Relaxed structures: Ge3SiO8

The amount of Bi in Ge3SiO8 was varied, by putting it in place of one Ge atom (site 2 of 2) in cells of 48 and 24 atoms. In each cell the atoms and the lattice relaxed.

Bi substituting for Ge (site 2 of 2) in Ge3SiO8 (C2), 8.33% Bi, spin-polarized, relaxed in r2SCAN:
{"group": "C2", "cell": {"a": 14.149, "b": 14.016, "c": 10.033, "beta": 133.78}, "sites": [["Bi", "2b", 0, 0.1604, 0.5], ["Ge", "2b", 0, 0.6296, 0.5], ["Ge", "4c", 0.0323, 0.7408, 0.2623], ["Ge", "4c", 0.0386, 0.264, 0.2396], ["Ge", "4c", 0.2305, 0.0092, 0.7947], ["Ge", "4c", 0.2312, 0.4858, 0.7536], ["Ge", "4c", 0.2351, 0.914, 0.5131], ["O", "4c", 0.0668, 0.1582, 0.1815], ["O", "4c", 0.0796, 0.6605, 0.1849], ["O", "4c", 0.0839, 0.7022, 0.4689], ["O", "4c", 0.0844, 0.2562, 0.4508], ["O", "4c", 0.1025, 0.5255, 0.0255], ["O", "4c", 0.1112, 0.8496, 0.3128], ["O", "4c", 0.1127, 0.5634, 0.7018], ["O", "4c", 0.1142, 0.0262, 0.0522], ["O", "4c", 0.1254, 0.2908, 0.9471], ["O", "4c", 0.1366, 0.7518, 0.9152], ["O", "4c", 0.1444, 0.3519, 0.2806], ["O", "4c", 0.1538, 0.1125, 0.7768], ["O", "4c", 0.1723, 0.9923, 0.5733], ["O", "4c", 0.1804, 0.9133, 0.8413], ["O", "4c", 0.1975, 0.4817, 0.5502], ["O", "4c", 0.2104, 0.3765, 0.8125], ["Si", "2a", 0, 0.0944, 0], ["Si", "2a", 0, 0.5956, 0], ["Si", "4c", 0.2466, 0.8337, 0.0015]]}

Bi substituting for Ge (site 2 of 2) in Ge3SiO8 (C2), 8.33% Bi, spin-polarized, relaxed in PBEsol:
{"group": "C2", "cell": {"a": 14.157, "b": 14.081, "c": 10.081, "beta": 133.83}, "sites": [["Bi", "2b", 0, 0.1608, 0.5], ["Ge", "2b", 0, 0.6338, 0.5], ["Ge", "4c", 0.0302, 0.7416, 0.2575], ["Ge", "4c", 0.0407, 0.2631, 0.2419], ["Ge", "4c", 0.2287, 0.0062, 0.7886], ["Ge", "4c", 0.2307, 0.4884, 0.7546], ["Ge", "4c", 0.2339, 0.9131, 0.508], ["O", "4c", 0.0707, 0.1581, 0.1837], ["O", "4c", 0.0793, 0.6586, 0.1855], ["O", "4c", 0.0828, 0.7069, 0.4666], ["O", "4c", 0.0885, 0.2553, 0.4543], ["O", "4c", 0.1039, 0.5236, 0.0283], ["O", "4c", 0.1106, 0.8497, 0.3049], ["O", "4c", 0.1132, 0.0264, 0.0483], ["O", "4c", 0.114, 0.5686, 0.7033], ["O", "4c", 0.1244, 0.2884, 0.9466], ["O", "4c", 0.1393, 0.7524, 0.9252], ["O", "4c", 0.1461, 0.3523, 0.2829], ["O", "4c", 0.1493, 0.1077, 0.7716], ["O", "4c", 0.1692, 0.9915, 0.5662], ["O", "4c", 0.1789, 0.9092, 0.8346], ["O", "4c", 0.1962, 0.4823, 0.5506], ["O", "4c", 0.2043, 0.3806, 0.8109], ["Si", "2a", 0, 0.095, 0], ["Si", "2a", 0, 0.5943, 0], ["Si", "4c", 0.2485, 0.8343, 0.0028]]}

Bi substituting for Ge (site 2 of 2) in Ge3SiO8 (C2), 16.7% Bi, spin-polarized, relaxed in r2SCAN:
{"group": "C2", "cell": {"a": 16.304, "b": 7.041, "c": 7.229, "beta": 114.01}, "sites": [["Bi", "2b", 0, 0.9857, 0.5], ["Ge", "2a", 0, 0.4297, 0], ["Ge", "4c", 0.1305, 0.7359, 0.3051], ["Ge", "4c", 0.1391, 0.2625, 0.8513], ["O", "4c", 0.0285, 0.2846, 0.8368], ["O", "4c", 0.0328, 0.7824, 0.3374], ["O", "4c", 0.0999, 0.5541, 0.1245], ["O", "4c", 0.1345, 0.0594, 0.7075], ["O", "4c", 0.1613, 0.4609, 0.7366], ["O", "4c", 0.165, 0.9299, 0.2056], ["O", "4c", 0.2217, 0.2375, 0.0935], ["O", "4c", 0.2234, 0.6654, 0.5184], ["Si", "4c", 0.249, 0.5696, 0.7383]]}

Bi substituting for Ge (site 2 of 2) in Ge3SiO8 (C2), 16.7% Bi, spin-polarized, relaxed in PBEsol:
{"group": "C2", "cell": {"a": 16.402, "b": 7.088, "c": 7.209, "beta": 114.15}, "sites": [["Bi", "2a", 0, 0.4804, 0], ["Ge", "2b", 0, 0.9304, 0.5], ["Ge", "4c", 0.1311, 0.2344, 0.8042], ["Ge", "4c", 0.1377, 0.7652, 0.3493], ["O", "4c", 0.0268, 0.7851, 0.3328], ["O", "4c", 0.0328, 0.2787, 0.8343], ["O", "4c", 0.1008, 0.0529, 0.6215], ["O", "4c", 0.1329, 0.565, 0.2012], ["O", "4c", 0.1604, 0.965, 0.2367], ["O", "4c", 0.165, 0.4276, 0.7018], ["O", "4c", 0.2208, 0.7387, 0.5936], ["O", "4c", 0.2248, 0.1634, 0.0176], ["Si", "4c", 0.2495, 0.0685, 0.2395]]}
